Crystal record: VCr3S6 (R-3)

VCr3S6 was built from VCr3Se6 (R-3; itself a constructed crystal) by replacing Se by S.

The geometry is from r2SCAN (our DFT code, 500 eV cutoff) under symmetry constraints. Single-point runs followed with G0W0@r2SCAN (VASP).

Computing times, on virtual CPUs of a shared AMD EPYC server
Method | k-points | One run
r2SCAN (our DFT code) | 5×5×5 | 66 s on 1 CPU
r2SCAN+rVV10 (our DFT code) | 5×5×5 | 42 s on 1 CPU
HSE06 (VASP) | 3×3×3 | not given
HISS (our DFT code) | 3×3×3 | 57 s on 2 CPUs
G0W0@r2SCAN (VASP) | 3×3×3 | not given
evGW0@r2SCAN (VASP) | 2×2×2 | not given
PBEsol+DMFT (w2dynamics) | 8×8×8 | not given
One run is the wall time to compute the 10-atom cell from scratch, at fixed geometry with those k-points, plus any analysis of its bands, orbitals and charges, which differs between methods. Semilocal runs correct the energies, forces and stresses of HISS (our DFT code) for a coarse k-mesh, and a single run's time leaves them out. DMFT's k-points and times are for primitive cells, which can have fewer atoms, and one run covers its bands and all the iterations of its loop.

The G0W0@r2SCAN k-mesh misses a band edge, which was reached by a step of 0.14 eV along the r2SCAN bands. The formation energy's elemental references include the S8 molecule. Bulk VCr3S6 was computed with parallel spins. At its relaxed geometry under PBEsol, the lower of two antiparallel starts ends about 35 meV per magnetic atom lower, so the moment, gap and stability given are not the ground state's.

Property | r2SCAN | G0W0@r2SCAN
Band gap (eV) | 0.60 | 1.09
Formation energy (eV/atom) | −1.129 | n/a
Spin moment per atom (μB) | 1.10 | n/a
Volume per atom (Å³) | 17.64 | n/a

In r2SCAN the valence edge is mainly S p and V d; the conduction edge is mainly V d. The self-consistent evGW0@r2SCAN in the program VASP gives a band gap of 1.15 eV. The hybrid HISS in our DFT code disagrees on the band gap, giving 1.96 eV. LDA in the program GPAW disagrees on the band gap, giving 0.00 eV. Dynamical mean-field theory (PBEsol+DMFT in w2dynamics; U = 4.5 eV and J = 0.7 eV on Cr d; U = 4.9 eV and J = 0.64 eV on V d; a static U of 3 eV on S p) describes the paramagnet at 600 K. Such results depend on U and J, and a gap is typically 0.6 eV off. The paramagnet is an insulator, whose states are 72% V and Cr d just below the gap and 79% just above. It has a gap of about 0.4 eV and unscreened d moments of up to 3.1 μB.

The measured saturation moment per atom is 0.092 μB at 5 K (Engin et al., 2008; it includes the orbital moment), while r2SCAN gives 1.10 μB.

At 0 K, r2SCAN finds no imaginary vibration at the zone centre.

The crystal is trigonal (R-3). Its primitive cell in fractional coordinates:
a, b, c = 6.581, 6.581, 6.581 Å; α, β, γ = 54.65°, 54.65°, 54.65°
V 0.5 0.5 0.5
Cr 0 0 0
Cr 0.6757 0.6757 0.6757
Cr 0.3243 0.3243 0.3243
S 0.0962 0.4036 0.7353
S 0.9038 0.5964 0.2647
S 0.4036 0.7353 0.0962
S 0.5964 0.2647 0.9038
S 0.7353 0.0962 0.4036
S 0.2647 0.9038 0.5964